Relaxed structures: LaPd7

In LaPd7, one La atom in 4 was replaced by Y, Zr or Ce. All runs used one cell of 32 atoms, in which the atoms and the lattice relaxed.

LaPd7 (Fm-3m), relaxed in r2SCAN:
{"group": "Fm-3m", "cell": {"a": 8.097}, "sites": [["La", "4a", 0, 0, 0], ["Pd", "4b", 0, 0, 0.5], ["Pd", "24d", 0, 0.25, 0.25]]}

LaPd7 (Fm-3m), relaxed in PBEsol:
{"group": "Fm-3m", "cell": {"a": 8.014}, "sites": [["La", "4a", 0, 0, 0], ["Pd", "4b", 0, 0, 0.5], ["Pd", "24d", 0, 0.25, 0.25]]}

LaPd7 (Fm-3m), relaxed in HSE06:
{"group": "Fm-3m", "cell": {"a": 8.106}, "sites": [["La", "4a", 0, 0, 0], ["Pd", "4b", 0, 0, 0.5], ["Pd", "24d", 0, 0.25, 0.25]]}

LaPd7 (Fm-3m), relaxed in HISS:
{"group": "Fm-3m", "cell": {"a": 8.116}, "sites": [["La", "4a", 0, 0, 0], ["Pd", "4b", 0, 0, 0.5], ["Pd", "24d", 0, 0.25, 0.25]]}

Y substituting for La in LaPd7 (Fm-3m), 1 in 4, relaxed in r2SCAN:
{"group": "Pm-3m", "cell": {"a": 8.071}, "sites": [["La", "3c", 0, 0.5, 0.5], ["Pd", "1b", 0.5, 0.5, 0.5], ["Pd", "3d", 0, 0, 0.5], ["Pd", "12i", 0, 0.2472, 0.2472], ["Pd", "12j", 0.2491, 0.2491, 0.5], ["Y", "1a", 0, 0, 0]]}

Y substituting for La in LaPd7 (Fm-3m), 1 in 4, relaxed in PBEsol:
{"group": "Pm-3m", "cell": {"a": 7.991}, "sites": [["La", "3c", 0, 0.5, 0.5], ["Pd", "1b", 0.5, 0.5, 0.5], ["Pd", "3d", 0, 0, 0.5], ["Pd", "12i", 0, 0.2476, 0.2476], ["Pd", "12j", 0.2492, 0.2492, 0.5], ["Y", "1a", 0, 0, 0]]}

Y substituting for La in LaPd7 (Fm-3m), 1 in 4, relaxed in HSE06:
{"group": "Pm-3m", "cell": {"a": 8.079}, "sites": [["La", "3c", 0, 0.5, 0.5], ["Pd", "1b", 0.5, 0.5, 0.5], ["Pd", "3d", 0, 0, 0.5], ["Pd", "12i", 0, 0.2475, 0.2475], ["Pd", "12j", 0.2493, 0.2493, 0.5], ["Y", "1a", 0, 0, 0]]}

Zr substituting for La in LaPd7 (Fm-3m), 1 in 4, relaxed in r2SCAN:
{"group": "Pm-3m", "cell": {"a": 8.052}, "sites": [["La", "3c", 0, 0.5, 0.5], ["Pd", "1b", 0.5, 0.5, 0.5], ["Pd", "3d", 0, 0, 0.5], ["Pd", "12i", 0, 0.2432, 0.2432], ["Pd", "12j", 0.2482, 0.2482, 0.5], ["Zr", "1a", 0, 0, 0]]}

Zr substituting for La in LaPd7 (Fm-3m), 1 in 4, relaxed in PBEsol:
{"group": "Pm-3m", "cell": {"a": 7.975}, "sites": [["La", "3c", 0, 0.5, 0.5], ["Pd", "1b", 0.5, 0.5, 0.5], ["Pd", "3d", 0, 0, 0.5], ["Pd", "12i", 0, 0.244, 0.244], ["Pd", "12j", 0.2484, 0.2484, 0.5], ["Zr", "1a", 0, 0, 0]]}

Zr substituting for La in LaPd7 (Fm-3m), 1 in 4, relaxed in HSE06:
{"group": "Pm-3m", "cell": {"a": 8.055}, "sites": [["La", "3c", 0, 0.5, 0.5], ["Pd", "1b", 0.5, 0.5, 0.5], ["Pd", "3d", 0, 0, 0.5], ["Pd", "12i", 0, 0.2431, 0.2431], ["Pd", "12j", 0.2481, 0.2481, 0.5], ["Zr", "1a", 0, 0, 0]]}

Ce substituting for La in LaPd7 (Fm-3m), 1 in 4, relaxed in r2SCAN:
{"group": "Pm-3m", "cell": {"a": 8.078}, "sites": [["Ce", "1a", 0, 0, 0], ["La", "3c", 0, 0.5, 0.5], ["Pd", "1b", 0.5, 0.5, 0.5], ["Pd", "3d", 0, 0, 0.5], ["Pd", "12i", 0, 0.2461, 0.2461], ["Pd", "12j", 0.2492, 0.2492, 0.5]]}

Ce substituting for La in LaPd7 (Fm-3m), 1 in 4, relaxed in PBEsol:
{"group": "Pm-3m", "cell": {"a": 7.998}, "sites": [["Ce", "1a", 0, 0, 0], ["La", "3c", 0, 0.5, 0.5], ["Pd", "1b", 0.5, 0.5, 0.5], ["Pd", "3d", 0, 0, 0.5], ["Pd", "12i", 0, 0.2466, 0.2466], ["Pd", "12j", 0.2493, 0.2493, 0.5]]}

Ce substituting for La in LaPd7 (Fm-3m), 1 in 4, relaxed in HSE06:
{"group": "Pm-3m", "cell": {"a": 8.082}, "sites": [["Ce", "1a", 0, 0, 0], ["La", "3c", 0, 0.5, 0.5], ["Pd", "1b", 0.5, 0.5, 0.5], ["Pd", "3d", 0, 0, 0.5], ["Pd", "12i", 0, 0.2456, 0.2456], ["Pd", "12j", 0.249, 0.249, 0.5]]}

Ce substituting for La in LaPd7 (Fm-3m), 1 in 4, relaxed in HISS:
{"group": "Pm-3m", "cell": {"a": 8.088}, "sites": [["Ce", "1a", 0, 0, 0], ["La", "3c", 0, 0.5, 0.5], ["Pd", "1b", 0.5, 0.5, 0.5], ["Pd", "3d", 0, 0, 0.5], ["Pd", "12i", 0, 0.2454, 0.2454], ["Pd", "12j", 0.249, 0.249, 0.5]]}
